CrMoO3 (R-3c)

This crystal was derived from CrWO3 (R-3c) by replacing W by Mo.

Method
Structure relaxed by r2SCAN in the program VASP. Also run on that structure: PBEsol+SOC (VASP). Relaxed separately: PBEsol (GPAW) and the machine-learned potential PET-OMat-S.

Computing times, on virtual CPUs of a shared Intel Xeon server
Method | k-points | One run
r2SCAN (VASP) | 7×7×7 | not given
r2SCAN (GPAW) | 7×7×7 | 12 min on 8 CPUs
PBEsol (GPAW) | 7×7×7 | 3.2 min on 8 CPUs
PBEsol+SOC (VASP) | 7×7×7 | not given
v2-sregTM (VASP) | 7×7×7 | not given
SCAN (VASP) | 7×7×7 | not given
PET-OMat-S | n/a | under 1 s on 1 CPU
One run is the wall time to compute the 10-atom cell from scratch, at fixed geometry with those k-points, plus any analysis of its bands, orbitals and charges, which differs between methods.

A machine-learned potential finds that this structure, once disturbed, distorts and gains at least 202 meV per atom. r2SCAN tends to overstate a metal's moments. r2SCAN often misses the gap of magnetic compounds like this one. The density of states is a broadened average over interpolated bands, and can be 20% or more from the value at the Fermi level itself. The spins were started parallel, and another order may lie lower.

Structure
Trigonal, R-3c (No. 167, hexagonal axes), with a = 5.291 Å, c = 14.076 Å
O 18e (0, 0.3663, 1/4)
Cr 6a (0, 0, 1/4)
Mo 6b (0, 0, 0)

Properties
Property | Method and value
Formation energy (eV/atom) | r2SCAN gives −1.794
Spin moment per atom (μB) | r2SCAN gives 1.20, PBEsol gives 0.73, PBEsol+SOC gives 0.77
Volume per atom (Å³) | r2SCAN gives 11.37, PET-OMat-S gives 11.92
Density of states at E_F (states/eV per atom) | r2SCAN gives 0.29, PBEsol gives 0.76, PBEsol+SOC gives 0.83

It has no band gap in r2SCAN, and the states at the Fermi level are mainly Cr d and Mo d. PBEsol+DMFT in the program w2dynamics has no result, as it moved more charge than its fixed density allows.

Stability
At 0 K, PET-OMat-S finds it unstable, with imaginary vibration at the zone centre (down to 211i cm⁻¹).